Relaxed structures: HgZnS2

In HgZnS2, a fraction x of the Hg atoms was replaced by Cd. Every composition used one cell of 8 atoms with 2 of these sites, and the atoms and the lattice relaxed.

HgZnS2 (I-42d), relaxed in LDA (GPAW):
{"group": "I-42d", "cell": {"a": 5.577, "c": 10.956}, "sites": [["Hg", "4a", 0, 0, 0], ["S", "8d", 0.215, 0.75, 0.625], ["Zn", "4b", 0, 0, 0.5]]}

HgZnS2 (I-42d), relaxed in rMS-RPBEl (VASP):
{"group": "I-42d", "cell": {"a": 5.71, "c": 11.326}, "sites": [["Hg", "4a", 0, 0, 0], ["S", "8d", 0.2178, 0.75, 0.625], ["Zn", "4b", 0, 0, 0.5]]}

HgZnS2 (I-42d), relaxed in vdW-DF-cx (SIESTA):
{"group": "I-42d", "cell": {"a": 5.714, "c": 11.227}, "sites": [["Hg", "4a", 0, 0, 0], ["S", "8d", 0.218, 0.75, 0.625], ["Zn", "4b", 0, 0, 0.5]]}

CdHgZn2S4 (I-4), relaxed in PBEsol (VASP):
{"group": "I-4", "cell": {"a": 5.631, "c": 11.077}, "sites": [["Cd", "2c", 0, 0.5, 0.25], ["Hg", "2a", 0, 0, 0], ["S", "8g", 0.2182, 0.7519, 0.6258], ["Zn", "2b", 0, 0, 0.5], ["Zn", "2d", 0, 0.5, 0.75]]}

CdHgZn2S4 (I-4), relaxed in LDA (GPAW):
{"group": "I-4", "cell": {"a": 5.559, "c": 10.93}, "sites": [["Cd", "2c", 0, 0.5, 0.25], ["Hg", "2a", 0, 0, 0], ["S", "8g", 0.2175, 0.7527, 0.6262], ["Zn", "2b", 0, 0, 0.5], ["Zn", "2d", 0, 0.5, 0.75]]}

CdHgZn2S4 (I-4), relaxed in r2SCAN (GPAW):
{"group": "I-4", "cell": {"a": 5.674, "c": 11.105}, "sites": [["Cd", "2c", 0, 0.5, 0.25], ["Hg", "2a", 0, 0, 0], ["S", "8g", 0.2162, 0.7528, 0.6262], ["Zn", "2b", 0, 0, 0.5], ["Zn", "2d", 0, 0.5, 0.75]]}

CdHgZn2S4 (I-4), relaxed in rMS-RPBEl (VASP):
{"group": "I-4", "cell": {"a": 5.704, "c": 11.296}, "sites": [["Cd", "2c", 0, 0.5, 0.25], ["Hg", "2a", 0, 0, 0], ["S", "8g", 0.2189, 0.7514, 0.6256], ["Zn", "2b", 0, 0, 0.5], ["Zn", "2d", 0, 0.5, 0.75]]}

CdHgZn2S4 (I-4), relaxed in vdW-DF-cx (SIESTA):
{"group": "I-4", "cell": {"a": 5.7, "c": 11.188}, "sites": [["Cd", "2c", 0, 0.5, 0.25], ["Hg", "2a", 0, 0, 0], ["S", "8g", 0.2202, 0.7525, 0.6261], ["Zn", "2b", 0, 0, 0.5], ["Zn", "2d", 0, 0.5, 0.75]]}

CdZnS2 (I-42d), relaxed in PBEsol (VASP):
{"group": "I-42d", "cell": {"a": 5.618, "c": 11.062}, "sites": [["Cd", "4a", 0, 0, 0], ["S", "8d", 0.2201, 0.75, 0.625], ["Zn", "4b", 0, 0, 0.5]]}

CdZnS2 (I-42d), relaxed in LDA (GPAW):
{"group": "I-42d", "cell": {"a": 5.541, "c": 10.912}, "sites": [["Cd", "4a", 0, 0, 0], ["S", "8d", 0.2202, 0.75, 0.625], ["Zn", "4b", 0, 0, 0.5]]}

CdZnS2 (I-42d), relaxed in r2SCAN (GPAW):
{"group": "I-42d", "cell": {"a": 5.653, "c": 11.093}, "sites": [["Cd", "4a", 0, 0, 0], ["S", "8d", 0.2191, 0.75, 0.625], ["Zn", "4b", 0, 0, 0.5]]}

CdZnS2 (I-42d), relaxed in vdW-DF-cx (SIESTA):
{"group": "I-42d", "cell": {"a": 5.682, "c": 11.171}, "sites": [["Cd", "4a", 0, 0, 0], ["S", "8d", 0.2227, 0.75, 0.625], ["Zn", "4b", 0, 0, 0.5]]}
